Crystal record: AuAgNi2In2 (P-6m2)

This crystal was built from AuAgCu2In2 (P-6m2; itself made from Cu2In by substitution) by replacing Cu by Ni.

How was it computed?
We optimised the atoms and lattice with plane-wave PBE in VASP, keeping the symmetry. For comparison we relaxed it with the machine-learned potential PET-OMat-S.

Computing times, on virtual CPUs of a shared server
Method | k-points | One run
PBE (VASP) | 9×9×7 | 78 s on 1 CPU
PET-OMat-S | n/a | under 1 s on 1 CPU
One run is the wall time to compute the 6-atom cell from scratch, at fixed geometry with those k-points, plus any analysis of its bands, orbitals and charges, which differs between methods.

A machine-learned potential finds that this structure, once disturbed, distorts and gains at least 116 meV per atom. The density of states is a broadened average over interpolated bands, and can be 20% or more from the value at the Fermi level itself. In a related crystal, the density of states at E_F still moved on a denser k-mesh. The properties listed below are for a state with no moment on Ni.

Where are the atoms?
{"space_group": "P-6m2 (No. 187)", "abc_angstrom": [4.594, 4.594, 5.625], "angles": [90, 90, 120], "sites": [["Ni", "2g", 0, 0, 0.2554], ["Ag", "1d", 0.3333, 0.6667, 0.5], ["In", "1f", 0.6667, 0.3333, 0.5], ["In", "1c", 0.3333, 0.6667, 0], ["Au", "1e", 0.6667, 0.3333, 0]]}

What is known of its stability?
At 0 K, PET-OMat-S finds it unstable, with imaginary vibration at the zone centre (down to 54i cm⁻¹). In PBE it is unstable against its elements.

What does the calculation predict?
Property | PBE | PET-OMat-S
Formation energy (eV/atom) | 0.084 | 0.081
Volume per atom (Å³) | 17.14 | 17.04
Density of states at E_F (states/eV per atom) | 0.53 | n/a

It has no band gap in PBE, and the states at the Fermi level are mainly Ni d.